Relaxed structures: Ca3Mn2O7

In Ca3Mn2O7, one O atom in 28 (site 3 of 4) was replaced by H, F or Cl. All runs used one cell of 48 atoms, in which the atoms and the lattice relaxed.

Ca3Mn2O7 (Cmc21), spin-polarized, not the ground state, relaxed in r2SCAN:
{"group": "Cmc2_1", "cell": {"a": 19.314, "b": 5.24, "c": 5.248}, "sites": [["Ca", "4a", 0, 0.2526, 0.5135], ["Ca", "8b", 0.1865, 0.2551, 0.4527], ["Mn", "8b", 0.0981, 0.2498, 0.9801], ["O", "4a", 0, 0.1917, 0.9701], ["O", "8b", 0.0862, 0.46, 0.2701], ["O", "8b", 0.108, 0.0392, 0.6913], ["O", "8b", 0.1953, 0.2913, 0.9853]]}

Ca3Mn2O7 (Cmc21), spin-polarized, not the ground state, relaxed in PBEsol:
{"group": "Cmc2_1", "cell": {"a": 19.192, "b": 5.214, "c": 5.236}, "sites": [["Ca", "4a", 0, 0.2536, 0.5188], ["Ca", "8b", 0.1866, 0.255, 0.4486], ["Mn", "8b", 0.0982, 0.2499, 0.9806], ["O", "4a", 0, 0.1867, 0.9687], ["O", "8b", 0.0852, 0.4585, 0.2718], ["O", "8b", 0.1088, 0.0408, 0.6901], ["O", "8b", 0.1955, 0.2943, 0.9864]]}

H substituting for O (site 3 of 4) in Ca3Mn2O7 (Cmc21), 1 in 28, spin-polarized, not the ground state, relaxed in r2SCAN:
48
Lattice="0.0005 5.2387 5.2382 -0.0128 -5.2719 5.2712 9.6248 -2.6154 -0.0029" pbc="T T T"
O 7.544 -2.434 1.615
O 2.07 0.205 1.639
Ca 9.598 -1.273 2.536
O 5.842 -4.161 2.685
Mn 7.723 -3.933 2.738
O 3.749 -1.449 2.845
Mn 1.864 -1.296 2.755
Ca 3.631 1.383 2.789
Ca 6.041 -1.276 2.883
O 0.001 -0.978 2.856
O 1.674 2.397 3.817
O 7.944 -5.453 3.867
O 1.649 -2.781 3.914
O 7.958 -0.193 3.854
O 7.501 -2.826 4.243
H 1.98 -0.146 4.185
Ca 9.544 -4.003 5.224
O 3.761 1.415 5.215
Ca 0.015 3.904 5.166
O 5.829 -6.377 5.348
Mn 1.88 1.284 5.324
Mn 7.711 -6.594 5.37
O -0.013 -4.275 5.42
Mn 1.877 -3.953 5.388
O 3.756 -3.72 5.368
Mn 7.737 -1.328 5.358
O 5.867 -1.097 5.36
O 0.015 0.947 5.369
Ca 6.029 -3.997 5.503
Ca 3.59 -1.337 5.468
Ca 6.046 1.263 5.481
Ca 3.57 3.871 5.473
O 7.943 -5.086 6.496
O 1.637 -2.442 6.477
O 8.012 0.182 6.478
O 1.712 2.779 6.493
O 2.105 0.121 6.801
O 7.571 -2.447 6.868
Ca 0.005 1.306 7.81
O 5.864 -4.167 7.945
O 3.766 -1.559 7.943
Mn 7.727 -3.952 7.994
Mn 1.889 -1.341 7.975
Ca 6.037 -1.298 8.107
O 0.002 -1.031 8.051
Ca 3.551 1.335 8.131
O 7.531 -2.849 9.499
O 2.094 -0.204 9.477

H substituting for O (site 3 of 4) in Ca3Mn2O7 (Cmc21), 1 in 28, spin-polarized, not the ground state, relaxed in PBEsol:
48
Lattice="0.0002 5.2161 5.228 -0.0133 -5.238 5.2497 9.5621 -2.6012 -0.0065" pbc="T T T"
O 7.473 -2.409 1.615
O 2.077 0.211 1.641
Ca 9.538 -1.266 2.506
O 5.801 -4.152 2.671
Mn 7.67 -3.911 2.723
Mn 1.85 -1.289 2.743
O 3.724 -1.46 2.832
Ca 3.608 1.381 2.802
Ca 6.001 -1.265 2.898
O 0 -0.946 2.851
O 7.918 -5.431 3.837
O 7.936 -0.198 3.831
O 1.643 2.376 3.795
O 1.613 -2.775 3.882
O 7.441 -2.815 4.233
H 1.966 -0.144 4.173
Ca 0.015 3.882 5.127
Ca 9.481 -3.98 5.174
O 3.737 1.435 5.192
Mn 7.66 -6.552 5.344
O 5.789 -6.32 5.315
O 3.733 -3.675 5.343
Mn 7.685 -1.313 5.338
O 5.825 -1.067 5.329
Mn 1.867 1.287 5.307
O -0.012 -4.278 5.413
Mn 1.863 -3.925 5.367
O 0.015 0.921 5.365
Ca 5.987 -3.969 5.506
Ca 3.565 -1.32 5.468
Ca 6.003 1.263 5.488
Ca 3.549 3.855 5.492
O 1.607 -2.409 6.44
O 7.976 0.197 6.449
O 7.911 -5.044 6.461
O 1.677 2.782 6.463
O 2.115 0.144 6.785
O 7.499 -2.416 6.851
Ca 0.003 1.313 7.759
O 5.823 -4.156 7.915
O 3.745 -1.558 7.903
Mn 1.878 -1.326 7.946
Mn 7.677 -3.924 7.962
O 0.004 -0.986 8.03
Ca 5.995 -1.28 8.104
Ca 3.531 1.335 8.137
O 7.467 -2.833 9.473
O 2.101 -0.204 9.456

F substituting for O (site 3 of 4) in Ca3Mn2O7 (Cmc21), 1 in 28, spin-polarized, not the ground state, relaxed in r2SCAN:
48
Lattice="0.0027 5.3022 5.3056 -0.0027 -5.2667 5.2705 9.6052 -2.6373 -0.0089" pbc="T T T"
O 7.516 -2.449 1.607
O 2.085 0.208 1.648
Ca 9.581 -1.278 2.555
O 5.854 -4.188 2.702
Mn 7.724 -3.945 2.737
O 3.738 -1.565 2.701
Mn 1.869 -1.368 2.674
O 5.84 1.1 2.723
O 0.019 -0.969 2.849
Ca 6.03 -1.28 2.894
Ca 3.595 1.43 2.851
O 7.965 -5.453 3.869
O 1.645 -2.82 3.865
O 7.961 -0.173 3.886
O 1.655 2.436 3.866
O 7.519 -2.809 4.248
F 2.104 -0.192 4.27
Ca 9.552 -3.999 5.225
Ca 9.566 1.355 5.179
O 5.841 -6.354 5.328
O 3.744 1.581 5.336
Mn 7.706 -6.59 5.372
O 0 -4.258 5.448
Mn 1.88 -3.953 5.391
O 3.767 -3.715 5.367
Mn 7.725 -1.304 5.389
O 5.849 -1.061 5.36
O 0.021 0.988 5.442
Mn 1.878 1.412 5.446
Ca 6.042 -3.981 5.525
Ca 6.033 1.312 5.545
Ca 3.602 3.971 5.542
Ca 3.606 -1.354 5.579
O 7.932 -5.084 6.521
O 1.666 -2.413 6.503
O 7.981 0.21 6.534
O 1.607 2.893 6.494
O 7.522 -2.43 6.892
O 2.105 0.223 6.896
Ca 9.581 -1.302 7.87
Mn 7.701 -3.935 8.024
O 3.773 -1.504 7.996
Mn 1.879 -1.286 8.034
O 0.003 -0.984 8.076
Ca 6.054 -1.248 8.176
Ca 3.593 1.35 8.231
O 7.531 -2.792 9.531
O 2.077 -0.162 9.555

F substituting for O (site 3 of 4) in Ca3Mn2O7 (Cmc21), 1 in 28, spin-polarized, not the ground state, relaxed in PBEsol:
48
Lattice="0.0035 5.2651 5.284 -0.0027 -5.2416 5.2607 9.5415 -2.621 -0.0051" pbc="T T T"
O 7.45 -2.427 1.611
O 2.088 0.208 1.643
Ca 9.522 -1.269 2.524
O 5.812 -4.178 2.694
Mn 7.674 -3.926 2.731
O 3.717 -1.578 2.682
Mn 1.857 -1.368 2.663
O 5.799 1.073 2.703
O 0.02 -0.945 2.847
Ca 5.989 -1.279 2.912
Ca 3.57 1.417 2.864
O 1.617 -2.815 3.847
O 1.629 2.416 3.847
O 7.928 -5.435 3.856
O 7.925 -0.184 3.864
O 7.456 -2.805 4.246
F 2.113 -0.203 4.261
Ca 9.503 1.334 5.137
Ca 9.492 -3.987 5.186
O 5.8 -6.306 5.315
O 5.807 -1.047 5.339
O 3.724 1.581 5.314
Mn 7.655 -6.555 5.362
O -0.002 -4.266 5.439
Mn 1.868 -3.933 5.378
O 3.745 -3.682 5.354
Mn 7.676 -1.3 5.373
O 0.023 0.953 5.429
Mn 1.867 1.401 5.428
Ca 6.002 -3.96 5.534
Ca 3.577 3.943 5.541
Ca 3.582 -1.348 5.593
Ca 5.994 1.298 5.553
O 7.903 -5.05 6.496
O 1.635 -2.398 6.481
O 7.945 0.211 6.505
O 1.572 2.877 6.462
O 7.455 -2.417 6.881
O 2.108 0.225 6.879
Ca 9.52 -1.293 7.82
Mn 7.65 -3.923 8.003
O 3.752 -1.519 7.968
Mn 1.866 -1.287 8.011
O 0.002 -0.958 8.061
Ca 6.013 -1.25 8.178
Ca 3.569 1.333 8.229
O 7.459 -2.797 9.515
O 2.084 -0.177 9.533

Cl substituting for O (site 3 of 4) in Ca3Mn2O7 (Cmc21), 1 in 28, spin-polarized, not the ground state, relaxed in r2SCAN:
48
Lattice="0.0169 5.4126 5.4205 0.0063 -5.3175 5.3267 9.5545 -2.6727 -0.0025" pbc="T T T"
O 7.44 -2.498 1.611
O 2.112 0.187 1.63
O 3.692 -1.756 2.5
Mn 1.853 -1.462 2.602
Ca 9.534 -1.276 2.623
O 5.845 -4.262 2.753
Mn 7.706 -3.978 2.775
O 5.782 1.104 2.77
Ca 5.979 -1.281 2.944
O 0.03 -0.938 2.899
Ca 3.558 1.57 2.851
O 1.607 -2.9 3.834
O 7.962 -5.474 3.96
O 7.941 -0.123 3.975
O 1.623 2.53 3.969
O 7.467 -2.788 4.284
Cl 2.397 -0.247 4.37
Ca 9.46 1.455 5.242
Ca 9.508 -4.059 5.318
O 5.838 -6.39 5.375
Mn 1.868 -3.991 5.442
O 3.785 -3.769 5.416
O 5.846 -0.988 5.418
Mn 7.678 -6.653 5.455
Mn 7.703 -1.284 5.472
O 0.027 0.989 5.536
O 3.708 1.817 5.536
O 9.559 -6.955 5.565
Ca 6.073 -4.062 5.563
Mn 1.875 1.551 5.599
Ca 3.604 4.123 5.605
Ca 5.998 1.385 5.687
Ca 3.796 -1.538 5.979
O 7.898 -5.144 6.642
O 1.736 -2.444 6.645
O 1.421 2.999 6.569
O 7.951 0.232 6.68
O 7.429 -2.454 6.972
O 2.099 0.338 7.067
Ca 9.517 -1.289 7.982
Mn 7.639 -3.952 8.137
O 9.549 -3.61 8.156
O 3.798 -1.436 8.235
Mn 1.849 -1.218 8.185
Ca 6.114 -1.176 8.376
Ca 3.607 1.394 8.397
O 7.494 -2.751 9.66
O 2.014 -0.099 9.714

Cl substituting for O (site 3 of 4) in Ca3Mn2O7 (Cmc21), 1 in 28, spin-polarized, not the ground state, relaxed in PBEsol:
48
Lattice="0.0178 5.3724 5.3963 0.0062 -5.2743 5.2993 9.5105 -2.651 -0.0026" pbc="T T T"
O 7.394 -2.462 1.618
O 2.112 0.195 1.629
O 3.677 -1.743 2.494
Mn 1.844 -1.448 2.587
Ca 9.49 -1.264 2.592
O 5.813 -4.234 2.735
O 5.755 1.091 2.749
Mn 7.669 -3.947 2.759
O 0.029 -0.921 2.885
Ca 3.543 1.555 2.862
Ca 5.95 -1.272 2.95
O 1.586 -2.884 3.81
O 7.94 -5.447 3.925
O 7.919 -0.133 3.94
O 1.598 2.508 3.939
O 7.43 -2.778 4.274
Cl 2.374 -0.258 4.354
Ca 9.419 1.441 5.196
O 5.808 -6.332 5.348
Ca 9.464 -4.032 5.266
Mn 7.643 -6.598 5.426
Mn 1.862 -3.953 5.416
O 3.769 -3.726 5.391
Mn 7.668 -1.271 5.444
O 5.819 -0.971 5.385
O 9.516 -6.915 5.546
O 0.03 0.969 5.516
O 3.695 1.802 5.482
Ca 6.041 -4.022 5.558
Mn 1.867 1.537 5.562
Ca 3.587 4.095 5.59
Ca 5.971 1.38 5.68
Ca 3.78 -1.51 5.966
O 1.412 2.982 6.529
O 7.877 -5.088 6.596
O 1.718 -2.412 6.606
O 7.924 0.248 6.633
O 7.386 -2.417 6.951
O 2.113 0.342 7.033
Ca 9.475 -1.263 7.916
Mn 7.605 -3.919 8.096
O 9.507 -3.557 8.117
Mn 1.839 -1.206 8.143
O 3.783 -1.427 8.206
Ca 6.083 -1.17 8.357
Ca 3.591 1.384 8.38
O 7.452 -2.741 9.627
O 2.015 -0.097 9.671
